Relaxed structures: C2N2S2Se

Biaxial strain was applied to C2N2S2Se in the (001) plane. Positive strain is tensile. The atoms and the rest of the lattice relaxed, so that the only stress is the imposed one.

C2N2S2Se (Pnma), relaxed in r2SCAN+D3(BJ):
{"group": "Pnma", "cell": {"a": 9.665, "b": 12.915, "c": 4.308}, "sites": [["C", "8d", 0.1984, 0.1082, 0.5007], ["N", "8d", 0.2023, 0.6009, 0.1514], ["S", "8d", 0.0575, 0.1167, 0.276], ["Se", "4c", 0.0458, 0.75, 0.4883]]}

C2N2S2Se (Pnma), relaxed in rVV10:
{"group": "Pnma", "cell": {"a": 9.669, "b": 12.885, "c": 4.302}, "sites": [["C", "8d", 0.1976, 0.108, 0.5011], ["N", "8d", 0.2023, 0.6026, 0.1545], ["S", "8d", 0.0558, 0.1145, 0.2738], ["Se", "4c", 0.0512, 0.75, 0.4817]]}

C2N2S2Se (Pnma), relaxed in r2SCAN+D3(BJ)-ATM:
{"group": "Pnma", "cell": {"a": 9.685, "b": 12.956, "c": 4.329}, "sites": [["C", "8d", 0.1987, 0.1084, 0.5012], ["N", "8d", 0.202, 0.601, 0.1509], ["S", "8d", 0.0581, 0.1171, 0.2776], ["Se", "4c", 0.0449, 0.75, 0.4882]]}

C2N2S2Se (Pnma), +1.2% biaxial strain in the (001) plane, relaxed in r2SCAN+D3(BJ):
{"group": "Pnma", "cell": {"a": 9.763, "b": 13.064, "c": 4.261}, "sites": [["C", "8d", 0.2007, 0.1092, 0.5008], ["N", "8d", 0.1999, 0.6016, 0.1495], ["S", "8d", 0.06, 0.1178, 0.2776], ["Se", "4c", 0.0416, 0.75, 0.4851]]}

C2N2S2Se (Pnma), +1.2% biaxial strain in the (001) plane, relaxed in rVV10:
{"group": "Pnma", "cell": {"a": 9.802, "b": 13.044, "c": 4.238}, "sites": [["C", "8d", 0.2015, 0.1091, 0.5011], ["N", "8d", 0.1981, 0.6035, 0.1512], ["S", "8d", 0.0597, 0.1154, 0.2763], ["Se", "4c", 0.0449, 0.75, 0.477]]}

C2N2S2Se (Pnma), +1.2% biaxial strain in the (001) plane, relaxed in r2SCAN+D3(BJ)-ATM:
{"group": "Pnma", "cell": {"a": 9.783, "b": 13.106, "c": 4.281}, "sites": [["C", "8d", 0.2008, 0.1094, 0.5013], ["N", "8d", 0.2, 0.6018, 0.149], ["S", "8d", 0.0603, 0.1182, 0.2792], ["Se", "4c", 0.041, 0.75, 0.4848]]}

C2N2S2Se (Pnma), +2.4% biaxial strain in the (001) plane, relaxed in r2SCAN+D3(BJ):
{"group": "Pnma", "cell": {"a": 9.879, "b": 13.219, "c": 4.21}, "sites": [["C", "8d", 0.2042, 0.1103, 0.5006], ["N", "8d", 0.1964, 0.6025, 0.1468], ["S", "8d", 0.0638, 0.1189, 0.2795], ["Se", "4c", 0.0358, 0.75, 0.4812]]}

C2N2S2Se (Pnma), +2.4% biaxial strain in the (001) plane, relaxed in rVV10:
{"group": "Pnma", "cell": {"a": 9.918, "b": 13.199, "c": 4.186}, "sites": [["C", "8d", 0.2067, 0.1101, 0.5012], ["N", "8d", 0.1928, 0.6044, 0.1478], ["S", "8d", 0.0649, 0.1164, 0.2792], ["Se", "4c", 0.0375, 0.75, 0.4725]]}

C2N2S2Se (Pnma), +2.4% biaxial strain in the (001) plane, relaxed in r2SCAN+D3(BJ)-ATM:
{"group": "Pnma", "cell": {"a": 9.899, "b": 13.262, "c": 4.23}, "sites": [["C", "8d", 0.2041, 0.1106, 0.5011], ["N", "8d", 0.1967, 0.6027, 0.1463], ["S", "8d", 0.0639, 0.1193, 0.2811], ["Se", "4c", 0.0355, 0.75, 0.4809]]}

C2N2S2Se (Pnma), +3.6% biaxial strain in the (001) plane, relaxed in r2SCAN+D3(BJ):
{"group": "Pnma", "cell": {"a": 9.995, "b": 13.373, "c": 4.167}, "sites": [["C", "8d", 0.2075, 0.1115, 0.5005], ["N", "8d", 0.1932, 0.6035, 0.144], ["S", "8d", 0.0674, 0.12, 0.2817], ["Se", "4c", 0.0304, 0.75, 0.4775]]}

C2N2S2Se (Pnma), +3.6% biaxial strain in the (001) plane, relaxed in rVV10:
{"group": "Pnma", "cell": {"a": 10.034, "b": 13.353, "c": 4.141}, "sites": [["C", "8d", 0.2094, 0.1112, 0.5016], ["N", "8d", 0.19, 0.6054, 0.1451], ["S", "8d", 0.0679, 0.1173, 0.2821], ["Se", "4c", 0.0327, 0.75, 0.4687]]}

C2N2S2Se (Pnma), +3.6% biaxial strain in the (001) plane, relaxed in r2SCAN+D3(BJ)-ATM:
{"group": "Pnma", "cell": {"a": 10.015, "b": 13.417, "c": 4.187}, "sites": [["C", "8d", 0.2073, 0.1118, 0.5009], ["N", "8d", 0.1936, 0.6038, 0.1435], ["S", "8d", 0.0674, 0.1204, 0.2831], ["Se", "4c", 0.0302, 0.75, 0.4773]]}

C2N2S2Se (Pnma), +3.6% biaxial strain in the (001) plane, other dimensions held, relaxed in r2SCAN+D3(BJ):
{"group": "Pnma", "cell": {"a": 9.995, "b": 13.373, "c": 4.318}, "sites": [["C", "8d", 0.2063, 0.1112, 0.5023], ["N", "8d", 0.195, 0.6032, 0.143], ["S", "8d", 0.0669, 0.1202, 0.2882], ["Se", "4c", 0.0311, 0.75, 0.4784]]}

C2N2S2Se (Pnma), +3.6% biaxial strain in the (001) plane, other dimensions held, relaxed in rVV10:
{"group": "Pnma", "cell": {"a": 10.034, "b": 13.353, "c": 4.295}, "sites": [["C", "8d", 0.2084, 0.1112, 0.5037], ["N", "8d", 0.1916, 0.6053, 0.1443], ["S", "8d", 0.0673, 0.1177, 0.2896], ["Se", "4c", 0.0334, 0.75, 0.4683]]}

C2N2S2Se (Pnma), +3.6% biaxial strain in the (001) plane, other dimensions held, relaxed in r2SCAN+D3(BJ)-ATM:
{"group": "Pnma", "cell": {"a": 10.015, "b": 13.417, "c": 4.338}, "sites": [["C", "8d", 0.2061, 0.1115, 0.5028], ["N", "8d", 0.1954, 0.6035, 0.1426], ["S", "8d", 0.0669, 0.1206, 0.2898], ["Se", "4c", 0.0308, 0.75, 0.4779]]}
